WTiO4 (Imm2)

The starting structure is that of TiO2 (Pnma), with half of the Ti replaced by W in one ordered arrangement.

We optimised the atoms and lattice with plane-wave PBEsol, keeping the symmetry.

Computing times, on virtual CPUs of a shared Intel Xeon (Granite Rapids) server
Method | k-points | One run
PBEsol | 11×11×11 | 3.4 min on 1 CPU
r2SCAN+D3(BJ)-ATM | 11×11×11 | 2.6 min on 1 CPU
One run is the wall time to compute the 6-atom cell from scratch, at fixed geometry with those k-points, plus any analysis of its bands, orbitals and charges, which differs between methods.

The density of states is a broadened average over interpolated bands, and can be 20% or more from the value at the Fermi level itself.

The crystal is orthorhombic (Imm2). Its primitive cell in extended XYZ format, in Å:
6
Lattice="-3.2742 -1.9989 3.6774 3.2742 1.9989 3.6774 -3.2742 1.9989 -3.6774" pbc="T T T"
O -1.637 0 0.966
O -0.023 1.999 1.835
O -1.637 1.999 -0.955
O -3.251 1.999 1.835
Ti 1.637 1.999 2.701
W -1.637 1.999 0.972

Formation energy (eV/atom): PBEsol gives −2.349
Volume per atom (Å³): PBEsol gives 16.05
Bulk modulus (GPa): PBEsol gives 88
Density of states at E_F (states/eV per atom): PBEsol gives 0.29
Shear modulus (GPa): PBEsol gives 32
Debye temperature from elasticity (K): PBEsol gives 334
Highest phonon at Γ (cm⁻¹): PBEsol gives 830

It has no band gap in PBEsol, and the states at the Fermi level are mainly W d and Ti d. The machine-learned potential PET-OMat-S has no result, as it relaxes the parent to another structure.

At 0 K, PBEsol finds no imaginary vibration at the zone centre.